Relaxed structures: CaZn2Ga3

In CaZn2Ga3, one Zn atom in 12 was replaced by Ni or In. All runs used one cell of 36 atoms, in which the atoms and the lattice relaxed.

CaZn2Ga3 (P6/mmm), relaxed in r2SCAN:
{"group": "P6/mmm", "cell": {"a": 5.582, "c": 4.134}, "sites": [["Ca", "1a", 0, 0, 0], ["Ga", "3g", 0, 0.5, 0.5], ["Zn", "2c", "1/3", "2/3", 0]]}

CaZn2Ga3 (P6/mmm), relaxed in PBEsol:
{"group": "P6/mmm", "cell": {"a": 5.559, "c": 4.119}, "sites": [["Ca", "1a", 0, 0, 0], ["Ga", "3g", 0, 0.5, 0.5], ["Zn", "2c", "1/3", "2/3", 0]]}

CaZn2Ga3 (P6/mmm), relaxed in HSE06:
{"group": "P6/mmm", "cell": {"a": 5.65, "c": 4.19}, "sites": [["Ca", "1a", 0, 0, 0], ["Ga", "3g", 0, 0.5, 0.5], ["Zn", "2c", "1/3", "2/3", 0]]}

CaZn2Ga3 (P6/mmm), relaxed in HISS:
{"group": "P6/mmm", "cell": {"a": 5.615, "c": 4.173}, "sites": [["Ca", "1a", 0, 0, 0], ["Ga", "3g", 0, 0.5, 0.5], ["Zn", "2c", "1/3", "2/3", 0]]}

Ni substituting for Zn in CaZn2Ga3 (P6/mmm), 1 in 12, relaxed in r2SCAN:
{"group": "R32", "cell": {"a": 9.634, "c": 24.58}, "sites": [["Ca", "9d", 0, 0.6717, 0], ["Ca", "9e", 0, 0.6703, 0.5], ["Ga", "18f", 0.001, 0.1627, 0.0798], ["Ga", "18f", 0.0012, 0.169, 0.5824], ["Ga", "18f", 0.0023, 0.1674, 0.7497], ["Ni", "3a", 0, 0, 0], ["Zn", "3b", 0, 0, 0.5], ["Zn", "6c", 0, 0, 0.1659], ["Zn", "6c", 0, 0, 0.3342], ["Zn", "9d", 0, 0.3355, 0], ["Zn", "9e", 0, 0.3434, 0.5]]}

Ni substituting for Zn in CaZn2Ga3 (P6/mmm), 1 in 12, relaxed in PBEsol:
{"group": "R32", "cell": {"a": 9.575, "c": 24.571}, "sites": [["Ca", "9d", 0, 0.6703, 0], ["Ca", "9e", 0, 0.6722, 0.5], ["Ga", "18f", 0.0013, 0.1632, 0.5795], ["Ga", "18f", 0.0016, 0.1692, 0.0823], ["Ga", "18f", 0.0037, 0.1679, 0.2498], ["Ni", "3b", 0, 0, 0.5], ["Zn", "3a", 0, 0, 0], ["Zn", "6c", 0, 0, 0.1658], ["Zn", "6c", 0, 0, 0.3344], ["Zn", "9d", 0, 0.3433, 0], ["Zn", "9e", 0, 0.3374, 0.5]]}

Ni substituting for Zn in CaZn2Ga3 (P6/mmm), 1 in 12, relaxed in HSE06:
{"group": "R32", "cell": {"a": 9.741, "c": 24.893}, "sites": [["Ca", "9d", 0, 0.6703, 0], ["Ca", "9e", 0, 0.6737, 0.5], ["Ga", "18f", 0.0015, 0.1626, 0.579], ["Ga", "18f", 0.002, 0.1695, 0.0823], ["Ga", "18f", 0.0035, 0.1678, 0.2499], ["Ni", "3b", 0, 0, 0.5], ["Zn", "3a", 0, 0, 0], ["Zn", "6c", 0, 0, 0.1658], ["Zn", "6c", 0, 0, 0.3345], ["Zn", "9d", 0, 0.3437, 0], ["Zn", "9e", 0, 0.3389, 0.5]]}

Ni substituting for Zn in CaZn2Ga3 (P6/mmm), 1 in 12, relaxed in HISS:
{"group": "R32", "cell": {"a": 9.689, "c": 24.755}, "sites": [["Ca", "9d", 0, 0.6702, 0], ["Ca", "9e", 0, 0.6731, 0.5], ["Ga", "18f", 0.0012, 0.1622, 0.5793], ["Ga", "18f", 0.002, 0.1694, 0.0823], ["Ga", "18f", 0.0028, 0.1678, 0.2498], ["Ni", "3b", 0, 0, 0.5], ["Zn", "3a", 0, 0, 0], ["Zn", "6c", 0, 0, 0.1659], ["Zn", "6c", 0, 0, 0.3341], ["Zn", "9d", 0, 0.3435, 0], ["Zn", "9e", 0, 0.3374, 0.5]]}

In substituting for Zn in CaZn2Ga3 (P6/mmm), 1 in 12, relaxed in r2SCAN:
{"group": "R32", "cell": {"a": 9.744, "c": 24.998}, "sites": [["Ca", "9d", 0, 0.6576, 0], ["Ca", "9e", 0, 0.6617, 0.5], ["Ga", "18f", 0.0014, 0.1678, 0.2496], ["Ga", "18f", 0.0014, 0.1651, 0.4152], ["Ga", "18f", 0.0017, 0.1741, 0.9121], ["In", "3a", 0, 0, 0], ["Zn", "3b", 0, 0, 0.5], ["Zn", "6c", 0, 0, 0.1673], ["Zn", "6c", 0, 0, 0.332], ["Zn", "9d", 0, 0.3286, 0], ["Zn", "9e", 0, 0.3175, 0.5]]}

In substituting for Zn in CaZn2Ga3 (P6/mmm), 1 in 12, relaxed in PBEsol:
{"group": "R32", "cell": {"a": 9.688, "c": 24.979}, "sites": [["Ca", "9d", 0, 0.6571, 0], ["Ca", "9e", 0, 0.6615, 0.5], ["Ga", "18f", 0.0006, 0.1648, 0.4149], ["Ga", "18f", 0.0018, 0.1686, 0.2497], ["Ga", "18f", 0.0021, 0.1733, 0.9117], ["In", "3a", 0, 0, 0], ["Zn", "3b", 0, 0, 0.5], ["Zn", "6c", 0, 0, 0.1679], ["Zn", "6c", 0, 0, 0.3317], ["Zn", "9d", 0, 0.3268, 0], ["Zn", "9e", 0, 0.3161, 0.5]]}

In substituting for Zn in CaZn2Ga3 (P6/mmm), 1 in 12, relaxed in HSE06:
{"group": "R32", "cell": {"a": 9.874, "c": 25.28}, "sites": [["Ca", "9d", 0, 0.6585, 0], ["Ca", "9e", 0, 0.6621, 0.5], ["Ga", "18f", 0.0007, 0.1648, 0.4153], ["Ga", "18f", 0.0013, 0.1677, 0.2495], ["Ga", "18f", 0.0017, 0.1739, 0.9127], ["In", "3a", 0, 0, 0], ["Zn", "3b", 0, 0, 0.5], ["Zn", "6c", 0, 0, 0.167], ["Zn", "6c", 0, 0, 0.332], ["Zn", "9d", 0, 0.3298, 0], ["Zn", "9e", 0, 0.319, 0.5]]}

In substituting for Zn in CaZn2Ga3 (P6/mmm), 1 in 12, relaxed in HISS:
{"group": "R32", "cell": {"a": 9.801, "c": 25.215}, "sites": [["Ca", "9d", 0, 0.6626, 0], ["Ca", "9e", 0, 0.659, 0.5], ["Ga", "18f", 0.0008, 0.165, 0.9156], ["Ga", "18f", 0.0008, 0.167, 0.7496], ["Ga", "18f", 0.0015, 0.174, 0.4129], ["In", "3b", 0, 0, 0.5], ["Zn", "3a", 0, 0, 0], ["Zn", "6c", 0, 0, 0.1676], ["Zn", "6c", 0, 0, 0.3332], ["Zn", "9d", 0, 0.3209, 0], ["Zn", "9e", 0, 0.331, 0.5]]}
